Relaxed structures: Ta5Rh

One point defect at a time was put into Ta5Rh: Ta vacancy (next to 4 Rh and 4 Ta); Ta vacancy (next to 8 Ta); Rh-on-Ta antisite (next to 2 Rh and 12 Ta). The perfect cell has 36 atoms. Its lattice was held, and the atoms relaxed.

A neutral Ta vacancy (next to 4 Rh and 4 Ta) in Ta5Rh (Cmmm), 36-atom cell, relaxed in r2SCAN:
{"group": "Immm", "cell": {"a": 9.23, "b": 9.822, "c": 13.632}, "sites": [["Rh", "4f", 0.248, 0.5, 0], ["Rh", "8n", 0.2476, 0.3288, 0.5], ["Ta", "2b", 0, 0.5, 0.5], ["Ta", "4g", 0, 0.3338, 0], ["Ta", "4h", 0, 0.1678, 0.5], ["Ta", "4i", 0, 0, 0.3306], ["Ta", "4j", 0, 0.5, 0.1679], ["Ta", "8l", 0, 0.1662, 0.1638], ["Ta", "8l", 0, 0.3334, 0.3336], ["Ta", "8m", 0.249, 0, 0.1575], ["Ta", "16o", 0.2497, 0.3339, 0.1648]]}

A neutral Ta vacancy (next to 4 Rh and 4 Ta) in Ta5Rh (Cmmm), 36-atom cell, relaxed in PBEsol:
{"group": "Immm", "cell": {"a": 9.15, "b": 9.784, "c": 13.555}, "sites": [["Rh", "4f", 0.2489, 0.5, 0], ["Rh", "8n", 0.2483, 0.3301, 0.5], ["Ta", "2b", 0, 0.5, 0.5], ["Ta", "4g", 0, 0.3337, 0], ["Ta", "4h", 0, 0.1685, 0.5], ["Ta", "4i", 0, 0, 0.331], ["Ta", "4j", 0, 0.5, 0.1676], ["Ta", "8l", 0, 0.1661, 0.1635], ["Ta", "8l", 0, 0.3335, 0.3336], ["Ta", "8m", 0.2488, 0, 0.158], ["Ta", "16o", 0.2499, 0.3338, 0.1645]]}

A neutral Ta vacancy (next to 8 Ta) in Ta5Rh (Cmmm), 36-atom cell, relaxed in r2SCAN:
{"group": "Imm2", "cell": {"a": 9.23, "b": 9.822, "c": 13.632}, "sites": [["Rh", "4c", 0.2491, 0.5, 0.9995], ["Rh", "8e", 0.2497, 0.3271, 0.5002], ["Ta", "2a", 0, 0, 0.3343], ["Ta", "2a", 0, 0, 0.6663], ["Ta", "2a", 0, 0, 0.9993], ["Ta", "2b", 0, 0.5, 0.4973], ["Ta", "2b", 0, 0.5, 0.8335], ["Ta", "4c", 0.2457, 0, 0.8427], ["Ta", "4c", 0.2488, 0.5, 0.6615], ["Ta", "4d", 0, 0.165, 0.1651], ["Ta", "4d", 0, 0.1667, 0.5005], ["Ta", "4d", 0, 0.1692, 0.8329], ["Ta", "4d", 0, 0.3317, 0.666], ["Ta", "4d", 0, 0.3366, 0.326], ["Ta", "4d", 0, 0.342, 0.0046], ["Ta", "8e", 0.2423, 0.3421, 0.1654], ["Ta", "8e", 0.2496, 0.1678, 0.3356]]}

A neutral Ta vacancy (next to 8 Ta) in Ta5Rh (Cmmm), 36-atom cell, relaxed in PBEsol:
{"group": "Imm2", "cell": {"a": 9.15, "b": 9.784, "c": 13.555}, "sites": [["Rh", "4c", 0.2499, 0.5, 0.9992], ["Rh", "8e", 0.2496, 0.173, 0.0004], ["Ta", "2a", 0, 0, 0.3342], ["Ta", "2a", 0, 0, 0.6662], ["Ta", "2a", 0, 0, 0.9994], ["Ta", "2b", 0, 0.5, 0.4971], ["Ta", "2b", 0, 0.5, 0.8336], ["Ta", "4c", 0.246, 0, 0.8424], ["Ta", "4c", 0.2486, 0.5, 0.6615], ["Ta", "4d", 0, 0.1649, 0.1653], ["Ta", "4d", 0, 0.1671, 0.5003], ["Ta", "4d", 0, 0.1692, 0.8331], ["Ta", "4d", 0, 0.3317, 0.6659], ["Ta", "4d", 0, 0.3362, 0.3263], ["Ta", "4d", 0, 0.3423, 0.0049], ["Ta", "8e", 0.2428, 0.3418, 0.1653], ["Ta", "8e", 0.2496, 0.1678, 0.3357]]}

A neutral Rh-on-Ta antisite (next to 2 Rh and 12 Ta) in Ta5Rh (Cmmm), 36-atom cell, relaxed in r2SCAN:
{"group": "Imm2", "cell": {"a": 9.23, "b": 9.822, "c": 13.632}, "sites": [["Rh", "2a", 0, 0, 0.748], ["Rh", "2b", 0, 0.5, 0.252], ["Rh", "2b", 0, 0.5, 0.5725], ["Rh", "4d", 0, 0.1616, 0.2489], ["Rh", "4d", 0, 0.3228, 0.7533], ["Ta", "2a", 0, 0, 0.0888], ["Ta", "2a", 0, 0, 0.4121], ["Ta", "2b", 0, 0.5, 0.9138], ["Ta", "4c", 0.2367, 0.5, 0.7492], ["Ta", "4c", 0.2476, 0, 0.9155], ["Ta", "4c", 0.2498, 0, 0.5842], ["Ta", "4d", 0, 0.1663, 0.5871], ["Ta", "4d", 0, 0.1666, 0.9142], ["Ta", "4d", 0, 0.3332, 0.087], ["Ta", "4d", 0, 0.3338, 0.4144], ["Ta", "8e", 0.2468, 0.3347, 0.5837], ["Ta", "8e", 0.247, 0.3327, 0.2503], ["Ta", "8e", 0.2487, 0.1666, 0.4173]]}

A neutral Rh-on-Ta antisite (next to 2 Rh and 12 Ta) in Ta5Rh (Cmmm), 36-atom cell, relaxed in PBEsol:
{"group": "Imm2", "cell": {"a": 9.15, "b": 9.784, "c": 13.555}, "sites": [["Rh", "2a", 0, 0, 0.7482], ["Rh", "2b", 0, 0.5, 0.2517], ["Rh", "2b", 0, 0.5, 0.5749], ["Rh", "4d", 0, 0.1606, 0.2487], ["Rh", "4d", 0, 0.3224, 0.7532], ["Ta", "2a", 0, 0, 0.0885], ["Ta", "2a", 0, 0, 0.4122], ["Ta", "2b", 0, 0.5, 0.9135], ["Ta", "4c", 0.2366, 0.5, 0.7489], ["Ta", "4c", 0.2485, 0, 0.9158], ["Ta", "4c", 0.2499, 0, 0.5841], ["Ta", "4d", 0, 0.1663, 0.9143], ["Ta", "4d", 0, 0.1665, 0.5871], ["Ta", "4d", 0, 0.333, 0.087], ["Ta", "4d", 0, 0.3338, 0.4141], ["Ta", "8e", 0.2467, 0.3327, 0.2504], ["Ta", "8e", 0.2469, 0.3346, 0.5837], ["Ta", "8e", 0.2486, 0.1666, 0.417]]}
